TiCoAl2 (I4/mmm)

The starting structure is that of TiAl3 (I4/mmm), with 1/3 of the Al replaced by Co in one ordered arrangement.

PBE: plane-wave DFT, gave the structure
SevenNet-0: machine-learned potential, relaxed for itself
r2SCAN+rVV10: meta-GGA DFT, relaxed for itself

Computing times, on virtual CPUs of a shared Intel Xeon (Granite Rapids) server
Method | k-points | One run
PBE | 12×12×12 | 2.5 min on 1 CPU
r2SCAN+rVV10 | 12×12×12 | 2.7 min on 1 CPU
SevenNet-0 | n/a | under 1 s on 1 CPU
One run is the wall time to compute the 4-atom cell from scratch, at fixed geometry with those k-points, plus any analysis of its bands, orbitals and charges, which differs between methods.

A machine-learned potential finds that this structure, once disturbed, distorts and gains at least 122 meV per atom. The density of states is a broadened average over interpolated bands, and can be 20% or more from the value at the Fermi level itself. The Fermi velocity is from interpolated bands, which at times puts it 10 to 20% too low. The spins were started parallel, and another order may lie lower.

Formation energy (eV/atom): PBE gives −0.295, SevenNet-0 gives −0.370
Spin moment per atom (μB): PBE gives 0.33, r2SCAN+rVV10 gives 0.37
Volume per atom (Å³): PBE gives 13.93, SevenNet-0 gives 13.96, r2SCAN+rVV10 gives 13.58
Density of states at E_F (states/eV per atom): PBE gives 0.77, r2SCAN+rVV10 gives 0.57
Mean Fermi velocity (10⁵ m/s): PBE gives 2.0, r2SCAN+rVV10 gives 2.7

It has no band gap in PBE, and the states at the Fermi level are mainly Ti d and Co d. The force field EAM disagrees on the volume per atom, giving 15.87 Å³.

At 0 K, SevenNet-0 finds it unstable against strain.

{"space_group": "I4/mmm (No. 139)", "abc_angstrom": [4.404, 4.404, 5.748], "angles": [90, 90, 90], "sites": [["Al", "4d", 0, 0.5, 0.25], ["Ti", "2a", 0, 0, 0], ["Co", "2b", 0, 0, 0.5]]}